Relaxed structures: VTa2NbC4

In VTa2NbC4, every Ta atom was replaced by Mo, Hf or W. Each began in the structure of VTa2NbC4, and the atoms and the lattice relaxed within its symmetry.

VTa2NbC4 (Cmmm), relaxed in PBEsol:
{"group": "Cmmm", "cell": {"a": 6.175, "b": 8.751, "c": 3.101}, "sites": [["C", "4h", 0.2405, 0, 0.5], ["C", "4i", 0, 0.2454, 0], ["Nb", "2b", 0, 0.5, 0], ["Ta", "4f", 0.25, 0.25, 0.5], ["V", "2a", 0, 0, 0]]}

VTa2NbC4 (Cmmm), relaxed in HSE06:
{"group": "Cmmm", "cell": {"a": 6.187, "b": 8.754, "c": 3.103}, "sites": [["C", "4h", 0.241, 0, 0.5], ["C", "4i", 0, 0.2459, 0], ["Nb", "2b", 0, 0.5, 0], ["Ta", "4f", 0.25, 0.25, 0.5], ["V", "2a", 0, 0, 0]]}

VTa2NbC4 (Cmmm), relaxed in HSE12s:
{"group": "Cmmm", "cell": {"a": 6.175, "b": 8.738, "c": 3.096}, "sites": [["C", "4h", 0.2406, 0, 0.5], ["C", "4i", 0, 0.2459, 0], ["Nb", "2b", 0, 0.5, 0], ["Ta", "4f", 0.25, 0.25, 0.5], ["V", "2a", 0, 0, 0]]}

VMo2NbC4 (Cmmm), unstable to distortion according to a learned potential, relaxed in PBEsol:
{"group": "Cmmm", "cell": {"a": 6.089, "b": 8.622, "c": 3.054}, "sites": [["C", "4h", 0.2387, 0, 0.5], ["C", "4i", 0, 0.2438, 0], ["Mo", "4f", 0.25, 0.25, 0.5], ["Nb", "2b", 0, 0.5, 0], ["V", "2a", 0, 0, 0]]}

VMo2NbC4 (Cmmm), unstable to distortion according to a learned potential, relaxed in HSE06:
{"group": "Cmmm", "cell": {"a": 6.076, "b": 8.62, "c": 3.051}, "sites": [["C", "4h", 0.2383, 0, 0.5], ["C", "4i", 0, 0.2435, 0], ["Mo", "4f", 0.25, 0.25, 0.5], ["Nb", "2b", 0, 0.5, 0], ["V", "2a", 0, 0, 0]]}

VMo2NbC4 (Cmmm), unstable to distortion according to a learned potential, relaxed in HSE12s:
{"group": "Cmmm", "cell": {"a": 6.06, "b": 8.597, "c": 3.043}, "sites": [["C", "4h", 0.2378, 0, 0.5], ["C", "4i", 0, 0.2432, 0], ["Mo", "4f", 0.25, 0.25, 0.5], ["Nb", "2b", 0, 0.5, 0], ["V", "2a", 0, 0, 0]]}

VHf2NbC4 (Cmmm), relaxed in PBEsol:
{"group": "Cmmm", "cell": {"a": 6.306, "b": 8.878, "c": 3.162}, "sites": [["C", "4h", 0.2421, 0, 0.5], ["C", "4i", 0, 0.246, 0], ["Hf", "4f", 0.25, 0.25, 0.5], ["Nb", "2b", 0, 0.5, 0], ["V", "2a", 0, 0, 0]]}

VHf2NbC4 (Cmmm), relaxed in HSE06:
{"group": "Cmmm", "cell": {"a": 6.327, "b": 8.898, "c": 3.175}, "sites": [["C", "4h", 0.2418, 0, 0.5], ["C", "4i", 0, 0.2462, 0], ["Hf", "4f", 0.25, 0.25, 0.5], ["Nb", "2b", 0, 0.5, 0], ["V", "2a", 0, 0, 0]]}

VHf2NbC4 (Cmmm), relaxed in HSE12s:
{"group": "Cmmm", "cell": {"a": 6.32, "b": 8.886, "c": 3.17}, "sites": [["C", "4h", 0.2413, 0, 0.5], ["C", "4i", 0, 0.2461, 0], ["Hf", "4f", 0.25, 0.25, 0.5], ["Nb", "2b", 0, 0.5, 0], ["V", "2a", 0, 0, 0]]}

VW2NbC4 (Cmmm), relaxed in PBEsol:
{"group": "Cmmm", "cell": {"a": 6.109, "b": 8.626, "c": 3.055}, "sites": [["C", "4h", 0.2386, 0, 0.5], ["C", "4i", 0, 0.2439, 0], ["Nb", "2b", 0, 0.5, 0], ["V", "2a", 0, 0, 0], ["W", "4f", 0.25, 0.25, 0.5]]}

VW2NbC4 (Cmmm), relaxed in HSE06:
{"group": "Cmmm", "cell": {"a": 6.095, "b": 8.616, "c": 3.061}, "sites": [["C", "4h", 0.2386, 0, 0.5], ["C", "4i", 0, 0.2437, 0], ["Nb", "2b", 0, 0.5, 0], ["V", "2a", 0, 0, 0], ["W", "4f", 0.25, 0.25, 0.5]]}

VW2NbC4 (Cmmm), relaxed in HSE12s:
{"group": "Cmmm", "cell": {"a": 6.08, "b": 8.595, "c": 3.054}, "sites": [["C", "4h", 0.2382, 0, 0.5], ["C", "4i", 0, 0.2435, 0], ["Nb", "2b", 0, 0.5, 0], ["V", "2a", 0, 0, 0], ["W", "4f", 0.25, 0.25, 0.5]]}

VHf2NbC4 (Cmmm), held on the lattice of VTa2NbC4, relaxed in r2SCAN:
{"group": "Cmmm", "cell": {"a": 6.212, "b": 8.805, "c": 3.119}, "sites": [["C", "4h", 0.2412, 0, 0.5], ["C", "4i", 0, 0.246, 0], ["Hf", "4f", 0.25, 0.25, 0.5], ["Nb", "2b", 0, 0.5, 0], ["V", "2a", 0, 0, 0]]}

VHf2NbC4 (Cmmm), held on the lattice of VTa2NbC4, relaxed in PBEsol:
{"group": "Cmmm", "cell": {"a": 6.175, "b": 8.751, "c": 3.101}, "sites": [["C", "4h", 0.2406, 0, 0.5], ["C", "4i", 0, 0.2454, 0], ["Hf", "4f", 0.25, 0.25, 0.5], ["Nb", "2b", 0, 0.5, 0], ["V", "2a", 0, 0, 0]]}

VHf2NbC4 (Cmmm), held on the lattice of VTa2NbC4, relaxed in HSE06:
{"group": "Cmmm", "cell": {"a": 6.187, "b": 8.755, "c": 3.102}, "sites": [["C", "4h", 0.2402, 0, 0.5], ["C", "4i", 0, 0.2455, 0], ["Hf", "4f", 0.25, 0.25, 0.5], ["Nb", "2b", 0, 0.5, 0], ["V", "2a", 0, 0, 0]]}

VHf2NbC4 (Cmmm), held on the lattice of VTa2NbC4, relaxed in HSE12s:
{"group": "Cmmm", "cell": {"a": 6.175, "b": 8.738, "c": 3.096}, "sites": [["C", "4h", 0.2397, 0, 0.5], ["C", "4i", 0, 0.2454, 0], ["Hf", "4f", 0.25, 0.25, 0.5], ["Nb", "2b", 0, 0.5, 0], ["V", "2a", 0, 0, 0]]}
